Relaxed structures: InSb

Shear strain was applied to InSb between [11-20] and [0001]. The strain is the decrease of the right angle between them, in hundredths of a radian. Only the atoms relaxed in the strained cells.

InSb (P63mc), relaxed in r2SCAN (VASP):
{"group": "P6_3mc", "cell": {"a": 4.624, "c": 7.61}, "sites": [["In", "2b", "1/3", "2/3", 0.9998], ["Sb", "2b", "1/3", "2/3", 0.3739]]}

InSb (P63mc), relaxed in vdW-DF3-opt2 (Quantum ESPRESSO):
{"group": "P6_3mc", "cell": {"a": 4.632, "c": 7.636}, "sites": [["In", "2b", "1/3", "2/3", 0.0001], ["Sb", "2b", "1/3", "2/3", 0.3736]]}

InSb (P63mc), relaxed in r2SCAN+D3(BJ) (VASP):
{"group": "P6_3mc", "cell": {"a": 4.598, "c": 7.57}, "sites": [["In", "2b", "1/3", "2/3", 0.9999], ["Sb", "2b", "1/3", "2/3", 0.3738]]}

InSb (P63mc), relaxed in HSE06 (VASP):
{"group": "P6_3mc", "cell": {"a": 4.618, "c": 7.589}, "sites": [["In", "2b", "1/3", "2/3", 0.9997], ["Sb", "2b", "1/3", "2/3", 0.374]]}

InSb (P63mc), +1.12% shear strain between [11-20] and [0001], relaxed in r2SCAN (VASP):
{"group": "Cc", "cell": {"a": 4.624, "b": 8.01, "c": 7.611, "beta": 90.64}, "sites": [["In", "4a", 0.4992, 0.1666, 0.5002], ["Sb", "4a", 0.0008, 0.3333, 0.6261]]}

InSb (P63mc), +1.12% shear strain between [11-20] and [0001], relaxed in PBEsol (VASP):
{"group": "Cc", "cell": {"a": 4.6, "b": 7.967, "c": 7.568, "beta": 90.64}, "sites": [["In", "4a", 0.4992, 0.1666, 0.5001], ["Sb", "4a", 0.0008, 0.3333, 0.6262]]}

InSb (P63mc), +1.12% shear strain between [11-20] and [0001], relaxed in vdW-DF3-opt2 (Quantum ESPRESSO):
{"group": "Cc", "cell": {"a": 4.632, "b": 8.023, "c": 7.636, "beta": 90.64}, "sites": [["In", "4a", 0.4992, 0.1666, 0.4999], ["Sb", "4a", 0.0008, 0.3333, 0.6264]]}

InSb (P63mc), +1.12% shear strain between [11-20] and [0001], relaxed in r2SCAN+D3(BJ) (VASP):
{"group": "Cc", "cell": {"a": 4.598, "b": 7.964, "c": 7.57, "beta": 90.64}, "sites": [["In", "4a", 0.4992, 0.1667, 0.5001], ["Sb", "4a", 0.0008, 0.3334, 0.6262]]}

InSb (P63mc), +1.12% shear strain between [11-20] and [0001], relaxed in HSE06 (VASP):
{"group": "Cc", "cell": {"a": 4.617, "b": 7.998, "c": 7.59, "beta": 90.64}, "sites": [["In", "4a", 0.4992, 0.1668, 0.5003], ["Sb", "4a", 0.0008, 0.3335, 0.626]]}

InSb (P63mc), +1.12% shear strain between [11-20] and [0001], relaxed in BLYP (SIESTA):
{"group": "Cc", "cell": {"a": 4.8, "b": 8.314, "c": 7.913, "beta": 90.64}, "sites": [["In", "4a", 0.4993, 0.1666, 0.5001], ["Sb", "4a", 0.0007, 0.3333, 0.6262]]}

InSb (P63mc), +2.25% shear strain between [11-20] and [0001], relaxed in r2SCAN (VASP):
{"group": "Cc", "cell": {"a": 4.625, "b": 8.01, "c": 7.611, "beta": 91.29}, "sites": [["In", "4a", 0.4984, 0.1666, 0.5001], ["Sb", "4a", 0.0016, 0.3334, 0.6262]]}

InSb (P63mc), +2.25% shear strain between [11-20] and [0001], relaxed in PBEsol (VASP):
{"group": "Cc", "cell": {"a": 4.6, "b": 7.967, "c": 7.569, "beta": 91.29}, "sites": [["In", "4a", 0.4983, 0.1665, 0.5001], ["Sb", "4a", 0.0017, 0.3333, 0.6262]]}

InSb (P63mc), +2.25% shear strain between [11-20] and [0001], relaxed in vdW-DF3-opt2 (Quantum ESPRESSO):
{"group": "Cc", "cell": {"a": 4.632, "b": 8.023, "c": 7.636, "beta": 91.29}, "sites": [["In", "4a", 0.4983, 0.1664, 0.4999], ["Sb", "4a", 0.0017, 0.3332, 0.6264]]}

InSb (P63mc), +2.25% shear strain between [11-20] and [0001], relaxed in r2SCAN+D3(BJ) (VASP):
{"group": "Cc", "cell": {"a": 4.599, "b": 7.964, "c": 7.57, "beta": 91.29}, "sites": [["In", "4a", 0.4983, 0.1668, 0.5001], ["Sb", "4a", 0.0017, 0.3335, 0.6262]]}

InSb (P63mc), +2.25% shear strain between [11-20] and [0001], relaxed in HSE06 (VASP):
{"group": "Cc", "cell": {"a": 4.618, "b": 7.998, "c": 7.59, "beta": 91.29}, "sites": [["In", "4a", 0.4985, 0.1671, 0.5003], ["Sb", "4a", 0.0015, 0.3336, 0.626]]}

InSb (P63mc), +2.25% shear strain between [11-20] and [0001], relaxed in BLYP (SIESTA):
{"group": "Cc", "cell": {"a": 4.8, "b": 8.314, "c": 7.913, "beta": 91.29}, "sites": [["In", "4a", 0.4986, 0.1666, 0.5001], ["Sb", "4a", 0.0014, 0.3333, 0.6262]]}

InSb (P63mc), +3.38% shear strain between [11-20] and [0001], relaxed in r2SCAN (VASP):
{"group": "Cc", "cell": {"a": 4.625, "b": 8.01, "c": 7.612, "beta": 91.94}, "sites": [["In", "4a", 0.4975, 0.1667, 0.5001], ["Sb", "4a", 0.0025, 0.3335, 0.6262]]}

InSb (P63mc), +3.38% shear strain between [11-20] and [0001], relaxed in PBEsol (VASP):
{"group": "Cc", "cell": {"a": 4.6, "b": 7.967, "c": 7.569, "beta": 91.94}, "sites": [["In", "4a", 0.4974, 0.1665, 0.5001], ["Sb", "4a", 0.0026, 0.3333, 0.6262]]}

InSb (P63mc), +3.38% shear strain between [11-20] and [0001], relaxed in vdW-DF3-opt2 (Quantum ESPRESSO):
{"group": "Cc", "cell": {"a": 4.633, "b": 8.023, "c": 7.637, "beta": 91.94}, "sites": [["In", "4a", 0.4974, 0.1665, 0.4999], ["Sb", "4a", 0.0026, 0.3333, 0.6264]]}

InSb (P63mc), +3.38% shear strain between [11-20] and [0001], relaxed in r2SCAN+D3(BJ) (VASP):
{"group": "Cc", "cell": {"a": 4.599, "b": 7.964, "c": 7.571, "beta": 91.94}, "sites": [["In", "4a", 0.4975, 0.1669, 0.5001], ["Sb", "4a", 0.0025, 0.3337, 0.6262]]}

InSb (P63mc), +3.38% shear strain between [11-20] and [0001], relaxed in HSE06 (VASP):
{"group": "Cc", "cell": {"a": 4.618, "b": 7.998, "c": 7.591, "beta": 91.94}, "sites": [["In", "4a", 0.4977, 0.1674, 0.5003], ["Sb", "4a", 0.0023, 0.3339, 0.626]]}

InSb (P63mc), +3.38% shear strain between [11-20] and [0001], relaxed in BLYP (SIESTA):
{"group": "Cc", "cell": {"a": 4.801, "b": 8.314, "c": 7.914, "beta": 91.94}, "sites": [["In", "4a", 0.4979, 0.1665, 0.5001], ["Sb", "4a", 0.0021, 0.3334, 0.6262]]}
